Magnetic moments of Lu5V2C7 (Cmmm)

The starting structure is that of Lu5Re2C7 (Cmmm), with Re replaced by V.

Method
VASP relaxed the atoms and the lattice in PBE, with PBE PAW potentials (C, V_pv, Lu_3), a 520 eV cutoff, Gaussian smearing of 0.1 eV and 4×4×8 k-points along the computed cell's own vectors. The spins are collinear and spin–orbit coupling is left out, so no moment has an orbital part. An atom's moment is the part within a sphere round it, so the atoms' moments needn't add up to the cell's.

Computing times, on virtual CPUs of a shared server
Method | k-points | Work | Runs | Total CPU time
PBE (VASP) | 4×4×8 | 1 cell of 14 atoms, relaxed | 7 | 8 h
A total includes any relaxation, mostly from another method's geometry, and further runs for band edges, spin states, other properties or references, whose cells and meshes can differ.

The PBE formation energy is against the pure elements, each relaxed by the same method, and has no fitted corrections. In a test on known compounds, such values lay typically 0.05 eV per atom from measured enthalpies, and over 0.18 in one case of ten. It doesn't show whether the crystal is stable against other compounds.

Structure
The crystal is orthorhombic, Cmmm (No. 65), with a = 7.855 Å, b = 14.305 Å, c = 3.355 Å. These and the sites are of the conventional cell, and the computed one has 14 atoms.

Element | Site | Position | Spin moment in PBE (μB)
C | 4g | 0.1726, 0, 0 | 0.00
C | 2a | 0, 0, 0 | 0.00
C | 4j | 0, 0.3747, 1/2 | 0.00
C | 4e | 1/4, 1/4, 0 | 0.00
V | 4i | 0, 0.2905, 0 | 0.00
Lu | 8q | 0.2056, 0.1309, 1/2 | 0.00
Lu | 2b | 0, 1/2, 0 | 0.00

Results
Net spin moment of the 14-atom cell: PBE gives 0.00 μB
Formation energy: PBE gives −0.412 eV/atom
Volume: PBE gives 13.47 Å³ per atom

In PBE the state given has no atom with a moment of 0.1 μB or more, and no gap or one of under 0.1 eV. Its spins started with sizes of 2.5 μB on V. The crystal was first relaxed from a start with parallel spins, and two other patterns of signs were then tried at that geometry. Both ended with much the same moments as the first. An order that wasn't tried may lie lower. The relaxation kept the symmetry of the atoms and their starting spins. Any distortions of under 0.02 Å were then averaged out.